Computed properties of V2W2C3 (C2/m)

V2W2C3 was modelled from V2Cr2C3 (C2/m) by replacing Cr by W.

r2SCAN: meta-GGA DFT (VASP), gave the structure
RPA@r2SCAN: random-phase approximation (VASP), at the r2SCAN geometry
PET-OMat-S: machine-learned potential, relaxed for itself

Computing times, on virtual CPUs of a shared AMD EPYC server
Method | k-points | One run
r2SCAN (VASP) | 12×12×7 | 2.8 min on 8 CPUs
mBEEF (VASP) | 12×12×7 | 6 min on 4 CPUs
RPA@r2SCAN (VASP) | n/a | 2 h on 16 CPUs
PET-OMat-S | n/a | under 1 s on 1 CPU
One run is the wall time to compute the 7-atom cell from scratch, at fixed geometry with those k-points, plus any analysis of its bands, orbitals and charges, which differs between methods. The RPA's time for a cell covers about twenty starts of its program, on the primitive cell and several k-meshes, which count as one run.

The formation energy's elemental references include diamond-cubic C. The RPA's numerical error is about 5 meV per atom in a crystal with a clear gap and 15 in one without, or at times three times that, so it doesn't resolve smaller differences. The density of states is a broadened average over interpolated bands, and can be 20% or more from the value at the Fermi level itself.

The crystal is monoclinic (C2/m). Its primitive cell in extended XYZ format, in Å:
7
Lattice="-5.1144 0.0155 0.1999 -4.2583 -2.8326 0.1999 0.9712 0.2919 5.042" pbc="T T T"
C 0 0 0
C -1.63 -0.49 3.918
C -6.771 -2.035 1.523
V -3.373 -1.014 0.741
V -5.029 -1.512 4.701
W -0.794 -0.239 1.919
W -7.607 -2.286 3.523

Method | Formation energy (eV/atom) | Volume per atom (Å³) | Bulk modulus (GPa) | Density of states at E_F (states/eV per atom)
r2SCAN | −0.332 | 10.57 | n/a | 0.50
RPA@r2SCAN | −0.284 | n/a | n/a | n/a
PET-OMat-S | −0.282 | 10.68 | 276 | n/a

It has no band gap in r2SCAN, and the states at the Fermi level are mainly V d and W d.

At 0 K, PET-OMat-S finds no imaginary vibration in a supercell of 56 atoms.